Relaxed structures: In5Ga2Te5Se2

One point defect at a time was put into In5Ga2Te5Se2: Se vacancy (next to 6 In); In vacancy (site 2 of 5). The perfect cell has 42 atoms. Its lattice was held, and the atoms relaxed.

In5Ga2Te5Se2 (P1), relaxed in PBEsol:
42
Lattice="0 -7.2349 -0.0084 6.3741 -3.6174 -0.0042 -2.1247 1.2339 24.1235" pbc="T T T"
In 0.004 -7.221 0.237
In 4.254 -7.221 0.237
In 2.129 -3.604 0.241
Se 2.125 -8.431 1.828
Se 0 -4.814 1.832
Se 4.25 -4.814 1.832
In 2.12 -6.033 3.513
In -0.004 -2.416 3.517
In 4.245 -2.416 3.517
Se 4.244 -7.242 5.029
Se 2.12 -3.625 5.033
Se -0.005 -0.008 5.037
Ga 0.005 -4.844 6.545
Ga 4.254 -4.844 6.545
Ga 2.129 -1.227 6.549
Te 2.124 -6.045 8.254
Te -0.001 -2.428 8.258
Te 4.249 -2.428 8.258
In 4.248 -7.243 10.005
In 2.123 -3.625 10.009
In -0.002 -0.008 10.013
Te -0.006 -4.822 11.915
Te 4.244 -4.822 11.915
Te 2.119 -1.205 11.919
In 2.123 -6.016 13.72
In -0.002 -2.398 13.724
In 4.248 -2.398 13.724
Te 0.004 -7.21 15.559
Te 4.253 -7.21 15.559
Te 2.128 -3.593 15.563
In 2.128 -8.406 17.429
In 0.003 -4.789 17.434
In 4.252 -4.789 17.434
Te 4.25 -9.597 19.219
Te 2.125 -5.98 19.223
Te 0 -2.362 19.227
Ga -0.002 -7.188 20.892
Ga 4.247 -7.188 20.892
Ga 2.122 -3.571 20.896
Te 2.13 -8.395 22.534
Te 0.006 -4.777 22.539
Te 4.255 -4.777 22.539

A neutral Se vacancy (next to 6 In) in In5Ga2Te5Se2 (P1), 42-atom cell, relaxed in PBEsol:
41
Lattice="0 -7.2349 -0.0084 6.3741 -3.6174 -0.0042 -2.1247 1.2339 24.1235" pbc="T T T"
In 0.084 -7.213 0.203
In 4.376 -6.677 0.747
In 2.752 -3.866 0.821
Se 2.146 -8.375 1.719
Se 0.049 -4.891 1.731
In 4.293 -2.482 3.346
In -0.033 -2.353 3.302
In 2.06 -6.08 3.465
Se 4.218 -7.333 4.977
Se 2.017 -3.601 4.98
Se 0.003 -0.022 5.032
Ga 4.186 -4.869 6.45
Ga -0.028 -4.819 6.408
Ga 2.135 -1.248 6.417
Te 2.07 -6.068 8.272
Te -0.037 -2.443 8.278
Te 4.211 -2.429 8.277
In 4.214 -7.242 9.971
In 2.098 -3.638 9.967
In -0.044 -0.018 9.988
Te -0.029 -4.826 11.908
Te 4.209 -4.822 11.914
Te 2.1 -1.214 11.911
In 2.089 -6.023 13.714
In -0.03 -2.399 13.718
In 4.224 -2.395 13.722
Te 2.102 -3.598 15.538
Te 4.211 -7.205 15.561
Te -0.038 0.022 15.566
In -0.002 -4.78 17.444
In 4.225 -4.801 17.462
In 2.092 -1.173 17.46
Te 4.219 -9.601 19.167
Te 2.094 -5.979 19.185
Te -0.018 -2.376 19.187
Ga -0.012 -7.183 21.014
Ga 4.235 -7.227 20.994
Ga 2.203 -3.53 21.011
Te 2.086 -8.387 22.526
Te 0.019 -4.75 22.471
Te 4.239 -4.821 22.503

A neutral Se vacancy (next to 6 In) in In5Ga2Te5Se2 (P1), 42-atom cell, relaxed in r2SCAN:
41
Lattice="0 -7.3385 0.003 6.4198 -3.6692 0.0015 -2.1399 1.2133 24.5058" pbc="T T T"
In 0.287 -7.204 0.054
In 2.798 -3.839 0.823
In 4.5 -6.699 0.856
Se 2.133 -8.421 1.725
Se 0.09 -5.03 1.731
In 4.303 -2.563 3.388
In -0.041 -2.404 3.38
In 1.972 -6.226 3.595
Se 4.175 -7.49 5.04
Se 1.972 -3.712 5.037
Se -0.046 -0.054 5.103
Ga -0.088 -4.905 6.524
Ga 2.132 -1.319 6.529
Ga 4.159 -5.008 6.586
Te 2.043 -6.193 8.521
Te -0.085 -2.518 8.534
Te 4.192 -2.502 8.526
In 4.2 -7.385 10.179
In 2.073 -3.733 10.17
In -0.086 -0.054 10.179
Te -0.067 -4.924 12.163
Te 4.208 -4.917 12.162
Te 2.079 -1.254 12.159
In 2.083 -6.132 13.953
In -0.053 -2.46 13.953
In 4.23 -2.459 13.957
Te 4.22 -7.329 15.796
Te 2.094 -3.675 15.771
Te -0.052 -0.002 15.79
In 2.12 -8.544 17.726
In 0.01 -4.87 17.717
In 4.267 -4.886 17.728
Te 4.269 -9.758 19.405
Te 2.132 -6.09 19.415
Te -0.008 -2.424 19.406
Ga 4.339 -7.319 21.334
Ga 2.334 -3.575 21.31
Ga 0.076 -7.313 21.365
Te 0.118 -4.816 22.748
Te 2.194 -8.557 22.873
Te 4.319 -4.868 22.87

A neutral In vacancy (site 2 of 5) in In5Ga2Te5Se2 (P1), 42-atom cell, relaxed in PBEsol:
41
Lattice="0 -7.2349 -0.0084 6.3741 -3.6174 -0.0042 -2.1247 1.2339 24.1235" pbc="T T T"
In 4.276 -7.212 0.165
In 2.097 -3.591 0.174
In 0.003 -0.022 0.179
Se 2.141 -8.435 1.788
Se -0.002 -4.838 1.793
Se 4.241 -4.816 1.796
In 2.126 -6.035 3.494
In -0.002 -2.417 3.498
In 4.252 -2.417 3.495
Se 4.241 -7.252 5.035
Se 2.127 -3.619 5.033
Se -0.003 0.008 5.042
Ga 0 -4.833 6.563
Ga 4.249 -4.83 6.565
Ga 2.126 -1.219 6.567
Te 2.118 -6.039 8.31
Te 0.009 -2.421 8.316
Te 4.251 -2.411 8.317
In 4.247 -7.209 10.076
In 2.145 -3.628 10.082
In -0.019 -0.009 10.09
Te -0.003 -4.816 11.935
Te 2.13 -1.198 11.94
Te 4.252 -4.814 11.976
In 4.25 -9.562 13.835
In 2.058 -6.05 13.826
In 0.066 -2.433 13.834
Te 4.247 -7.159 15.56
Te 2.154 -3.615 15.576
Te -0.034 0.001 15.574
In 2.142 -8.408 17.417
In -0.01 -4.799 17.421
Te 2.161 -5.96 19.218
Te 4.248 -2.422 19.232
Te -0.036 -2.343 19.219
Ga 4.244 -7.282 20.761
Ga 0.094 -7.141 20.761
Ga 2.022 -3.523 20.759
Te 2.13 -8.408 22.513
Te 0 -4.79 22.518
Te 4.249 -4.791 22.483

A neutral In vacancy (site 2 of 5) in In5Ga2Te5Se2 (P1), 42-atom cell, relaxed in r2SCAN:
41
Lattice="0 -7.3385 0.003 6.4198 -3.6692 0.0015 -2.1399 1.2133 24.5058" pbc="T T T"
In 4.317 -7.327 0.156
In 2.132 -3.653 0.159
In 0.017 -0.023 0.156
Se 0.034 -4.908 1.821
Se 4.33 -4.918 1.826
Se 2.175 -1.244 1.82
In 2.158 -6.135 3.545
In 0.011 -2.464 3.542
In 4.298 -2.466 3.544
Se 4.305 -7.359 5.012
Se 2.147 -3.68 5.006
Se 0.022 -0.024 5.008
Ga 0.004 -4.907 6.705
Ga 4.285 -4.915 6.707
Ga 2.134 -1.254 6.706
Te 2.143 -6.131 8.51
Te 0.004 -2.461 8.511
Te 4.284 -2.462 8.51
In 4.269 -7.331 10.273
In 2.148 -3.686 10.27
In -0.02 -0.012 10.272
Te -0.017 -4.893 12.181
Te 4.266 -4.892 12.213
Te 2.126 -1.225 12.18
In 4.263 -9.725 14.069
In 2.072 -6.141 14.062
In 0.035 -2.473 14.062
Te 4.261 -7.305 15.793
Te 2.132 -3.669 15.798
Te -0.035 -0.002 15.789
In 2.135 -8.547 17.707
In -0.022 -4.891 17.706
Te 2.135 -6.09 19.536
Te 4.261 -2.453 19.534
Te -0.027 -2.422 19.528
Ga 4.256 -7.404 21.075
Ga 0.057 -7.275 21.076
Ga 2.033 -3.604 21.067
Te 2.158 -8.572 22.94
Te 0.015 -4.904 22.941
Te 4.296 -4.906 22.925
